Computed properties of Hf3Zn (Pm-3m)

Hf3Zn was modelled from Zr3Zn (Pm-3m) by replacing Zr by Hf.

Our DFT code relaxed the cell in r2SCAN, with our DFT code's soft PAW datasets, plane waves to 500 eV, Gaussian smearing of 0.1 eV. A copy was also relaxed with the hybrid HSE06 (our DFT code), PBEsol (our DFT code) and the machine-learned potential PET-OMat-S.

Computing times, on virtual CPUs of a shared AMD EPYC server
Method | k-points | One run
r2SCAN (our DFT code) | 9×9×9 | 24 s on 1 CPU
r2SCAN (VASP) | 9×9×9 | not given
PBEsol (our DFT code) | 9×9×9 | 18 s on 1 CPU
SCAN (GPAW) | 9×9×9 | not given
HSE06 (our DFT code) | 9×9×9 | 30 s on 8 CPUs
PET-OMat-S | n/a | under 1 s on 1 CPU
One run is the wall time to compute the 4-atom cell from scratch, at fixed geometry with those k-points, plus any analysis of its bands, orbitals and charges, which differs between methods.

data_Hf3Zn
_symmetry_space_group_name_H-M 'Pm-3m'
_symmetry_Int_Tables_number 221
_cell_length_a 4.29
_cell_length_b 4.29
_cell_length_c 4.29
_cell_angle_alpha 90
_cell_angle_beta 90
_cell_angle_gamma 90
loop_
_atom_site_label
_atom_site_fract_x
_atom_site_fract_y
_atom_site_fract_z
Zn1 0 0 0
Hf1 0 0.5 0.5

At 0 K, r2SCAN finds no imaginary vibration at the zone centre.

Formation energy (eV/atom): r2SCAN gives −0.062, HSE06 gives 0.002, PBEsol gives −0.093, PET-OMat-S gives −0.075
Volume per atom (Å³): r2SCAN gives 19.74, HSE06 gives 20.22, PBEsol gives 19.19, PET-OMat-S gives 20.04
Bulk modulus (GPa): HSE06 gives 102, PBEsol gives 113, PET-OMat-S gives 105
Shear modulus (GPa): HSE06 gives 50, PBEsol gives 58, PET-OMat-S gives 59
Debye temperature from elasticity (K): HSE06 gives 245, PBEsol gives 261, PET-OMat-S gives 265
Highest TO phonon at Γ (cm⁻¹): r2SCAN gives 154, HSE06 gives 144, PBEsol gives 158, PET-OMat-S gives 152

It has no band gap in r2SCAN. It has none in HSE06 either.